Computed properties of Ca2ZnBN3 (I4/mmm)

This crystal was built from Ca3BN3 (P4/mmm) by replacing 33.3% of the Ca by Zn in an ordered pattern.

PBE: plane-wave DFT (VASP), gave the structure
MACE-MPA-0: machine-learned potential, relaxed for itself

Computing times, on virtual CPUs of a shared server
Method | k-points | One run
PBE (VASP) | 6×6×6 | 3.4 min on 2 CPUs
MACE-MPA-0 | n/a | under 1 s on 1 CPU
One run is the wall time to compute the 14-atom cell from scratch, at fixed geometry with those k-points, plus any analysis of its bands, orbitals and charges, which differs between methods.

A machine-learned potential finds that this structure, once disturbed, distorts and gains at least 58 meV per atom.

The crystal is tetragonal (I4/mmm). Its primitive cell in POSCAR format:
Ca2ZnBN3
1.0
-3.4958 3.4958 0
-3.4958 -3.4958 0
3.4958 0 7.8346
B N Ca Zn
2 6 4 2
Direct
0.25 0.25 0.5
0.75 0.75 0.5
0.3363 0.3363 0.6726
0.8363 0.8363 0.6726
0.1637 0.1637 0.3274
0.6637 0.6637 0.3274
0 0.5 0
0.5 0 0
0 0 0
0.5 0.5 0
0.8546 0.3546 0.7092
0.1454 0.6454 0.2908
0.3762 0.8762 0.7523
0.6238 0.1238 0.2477

Property | Method and value
Formation energy (eV/atom) | PBE gives −0.701, MACE-MPA-0 gives −0.744
Volume per atom (Å³) | PBE gives 13.68, MACE-MPA-0 gives 13.84

It has no band gap in PBE.

At 0 K, MACE-MPA-0 finds it unstable, with imaginary vibration at the zone centre (down to 178i cm⁻¹).